Relaxed structures: CuGaSe2

In CuGaSe2, one Cu atom in 8 was replaced by Na, Zr or Hf. All runs used one cell of 32 atoms, in which the atoms and the lattice relaxed.

Na substituting for Cu in CuGaSe2 (I-42d), 1 in 8, relaxed in r2SCAN:
{"group": "I-4", "cell": {"a": 8.023, "c": 22.234}, "sites": [["Cu", "2a", 0, 0, 0], ["Cu", "2b", 0, 0, 0.5], ["Cu", "2c", 0, 0.5, 0.25], ["Cu", "8g", 0.2416, 0.7484, 0.1229], ["Ga", "4e", 0, 0, 0.2519], ["Ga", "4f", 0, 0.5, 0.5033], ["Ga", "8g", 0.2442, 0.7445, 0.3768], ["Na", "2d", 0, 0.5, 0.75], ["Se", "8g", 0.0006, 0.7541, 0.9367], ["Se", "8g", 0.0011, 0.7675, 0.6797], ["Se", "8g", 0.0012, 0.749, 0.1883], ["Se", "8g", 0.0028, 0.2533, 0.4403]]}

Na substituting for Cu in CuGaSe2 (I-42d), 1 in 8, relaxed in PBEsol:
{"group": "I-4", "cell": {"a": 7.967, "c": 22.201}, "sites": [["Cu", "2a", 0, 0, 0], ["Cu", "2b", 0, 0, 0.5], ["Cu", "2c", 0, 0.5, 0.25], ["Cu", "8g", 0.2407, 0.7482, 0.1227], ["Ga", "4e", 0, 0, 0.252], ["Ga", "4f", 0, 0.5, 0.5037], ["Ga", "8g", 0.2437, 0.7439, 0.3769], ["Na", "2d", 0, 0.5, 0.75], ["Se", "8g", 0.0015, 0.2432, 0.9366], ["Se", "8g", 0.0034, 0.7668, 0.679], ["Se", "8g", 0.0035, 0.7467, 0.1884], ["Se", "8g", 0.0053, 0.2514, 0.4406]]}

Zr substituting for Cu in CuGaSe2 (I-42d), 1 in 8, spin-polarized, relaxed in r2SCAN:
{"group": "I-4", "cell": {"a": 8.032, "c": 22.53}, "sites": [["Cu", "2a", 0, 0, 0], ["Cu", "2b", 0, 0, 0.5], ["Cu", "2c", 0, 0.5, 0.25], ["Cu", "8g", 0.2419, 0.7518, 0.1236], ["Ga", "4e", 0, 0, 0.2474], ["Ga", "4f", 0, 0.5, 0.5022], ["Ga", "8g", 0.2415, 0.2555, 0.1205], ["Se", "8g", 0.0005, 0.7439, 0.187], ["Se", "8g", 0.0007, 0.7632, 0.6812], ["Se", "8g", 0.0025, 0.2458, 0.9378], ["Se", "8g", 0.0081, 0.2509, 0.4401], ["Zr", "2d", 0, 0.5, 0.75]]}

Zr substituting for Cu in CuGaSe2 (I-42d), 1 in 8, spin-polarized, relaxed in PBEsol (doubtful):
{"group": "I-4", "cell": {"a": 7.964, "c": 22.546}, "sites": [["Cu", "2a", 0, 0, 0], ["Cu", "2b", 0, 0, 0.5], ["Cu", "2c", 0, 0.5, 0.25], ["Cu", "8g", 0.2394, 0.7531, 0.1234], ["Ga", "4e", 0, 0, 0.2481], ["Ga", "4f", 0, 0.5, 0.5015], ["Ga", "8g", 0.2411, 0.2542, 0.1202], ["Se", "8g", 0.0015, 0.7417, 0.187], ["Se", "8g", 0.0045, 0.7555, 0.6808], ["Se", "8g", 0.0052, 0.2435, 0.9385], ["Se", "8g", 0.0112, 0.2477, 0.4397], ["Zr", "2d", 0, 0.5, 0.75]]}

Hf substituting for Cu in CuGaSe2 (I-42d), 1 in 8, spin-polarized, relaxed in r2SCAN:
{"group": "I-4", "cell": {"a": 8.014, "c": 22.659}, "sites": [["Cu", "2a", 0, 0, 0], ["Cu", "2b", 0, 0, 0.5], ["Cu", "2c", 0, 0.5, 0.25], ["Cu", "8g", 0.2382, 0.753, 0.123], ["Ga", "4e", 0, 0, 0.2481], ["Ga", "4f", 0, 0.5, 0.501], ["Ga", "8g", 0.2418, 0.2529, 0.1202], ["Hf", "2d", 0, 0.5, 0.75], ["Se", "8g", 0.0021, 0.2576, 0.1862], ["Se", "8g", 0.0026, 0.7511, 0.6811], ["Se", "8g", 0.0028, 0.2458, 0.9389], ["Se", "8g", 0.0074, 0.249, 0.4396]]}

Hf substituting for Cu in CuGaSe2 (I-42d), 1 in 8, spin-polarized, relaxed in PBEsol:
{"group": "I-4", "cell": {"a": 7.966, "c": 22.553}, "sites": [["Cu", "2a", 0, 0, 0], ["Cu", "2b", 0, 0, 0.5], ["Cu", "2c", 0, 0.5, 0.25], ["Cu", "8g", 0.2385, 0.754, 0.1236], ["Ga", "4e", 0, 0, 0.2476], ["Ga", "4f", 0, 0.5, 0.5008], ["Ga", "8g", 0.2418, 0.2533, 0.1199], ["Hf", "2d", 0, 0.5, 0.75], ["Se", "8g", 0.0003, 0.7413, 0.1868], ["Se", "8g", 0.0054, 0.7517, 0.6817], ["Se", "8g", 0.0059, 0.244, 0.9389], ["Se", "8g", 0.0119, 0.2468, 0.4393]]}

Hf substituting for Cu in CuGaSe2 (I-42d), 1 in 8, spin-polarized, relaxed in r2SCAN+rVV10:
{"group": "I-4", "cell": {"a": 7.986, "c": 22.429}, "sites": [["Cu", "2a", 0, 0, 0], ["Cu", "2b", 0, 0, 0.5], ["Cu", "2c", 0, 0.5, 0.25], ["Cu", "8g", 0.2389, 0.7522, 0.1233], ["Ga", "4e", 0, 0, 0.249], ["Ga", "4f", 0, 0.5, 0.5016], ["Ga", "8g", 0.2423, 0.2538, 0.1207], ["Hf", "2d", 0, 0.5, 0.75], ["Se", "8g", 0.0015, 0.2558, 0.1869], ["Se", "8g", 0.0025, 0.2456, 0.9384], ["Se", "8g", 0.0028, 0.7532, 0.6814], ["Se", "8g", 0.0077, 0.2494, 0.4397]]}
